Relaxed structures: CuBr2

Sheets with different numbers of (001) layers were taken from layered CuBr2, stacked as in the bulk. Each sheet stands free in vacuum, and its atoms and in-plane lattice relaxed.

CuBr2 (C2/m), relaxed in PBE+D3(BJ):
{"group": "C2/m", "cell": {"a": 7.177, "b": 3.478, "c": 6.735, "beta": 118.86}, "sites": [["Br", "4i", 0.0017, 0.5, 0.2501], ["Cu", "2a", 0, 0, 0]]}

A sheet of CuBr2 (C2/m), 1 layer, relaxed in PBE+D3(BJ):
3
Lattice="4.0057 0.0341 0 -1.4972 3.089 0 0 0 15.9502" pbc="T T F"
Br -0.034 1.891 6.476
Cu 0 0 7.975
Br 2.543 1.233 9.475

A sheet of CuBr2 (C2/m), 2 layers, relaxed in PBE+D3(BJ):
6
Lattice="3.9899 0.0066 0 -1.5127 3.1212 0 0 0 21.8495" pbc="T T F"
Br -0.097 1.88 6.502
Cu 2.424 3.102 7.975
Br 2.467 1.196 9.475
Br 1.07 0.519 12.375
Cu -0.4 1.733 13.875
Br 2.121 2.955 15.347

A sheet of CuBr2 (C2/m), 3 layers, relaxed in PBE+D3(BJ):
9
Lattice="3.993 0.0099 0 -1.5114 3.1183 0 0 0 27.7488" pbc="T T F"
Br -0.044 1.904 6.489
Cu 2.478 3.126 7.968
Br 2.512 1.218 9.459
Br 1.026 0.497 12.397
Cu -0.452 1.706 13.874
Br 2.063 2.925 15.351
Br 0.577 2.205 18.29
Cu 0.611 0.296 19.781
Br 3.132 1.518 21.259

A sheet of CuBr2 (C2/m), 4 layers, relaxed in PBE+D3(BJ):
12
Lattice="3.9886 0.0054 0 -1.5132 3.1222 0 0 0 33.6481" pbc="T T F"
Br 0.003 1.929 6.489
Cu 0.046 0.022 7.964
Br 2.56 1.241 9.46
Br 1.112 0.539 12.369
Cu -0.367 1.75 13.856
Br 2.135 2.963 15.321
Br 0.493 2.167 18.327
Cu 0.519 0.252 19.792
Br 3.029 1.468 21.279
Br 1.582 0.767 24.188
Cu 0.107 1.98 25.684
Br 0.149 0.072 27.159
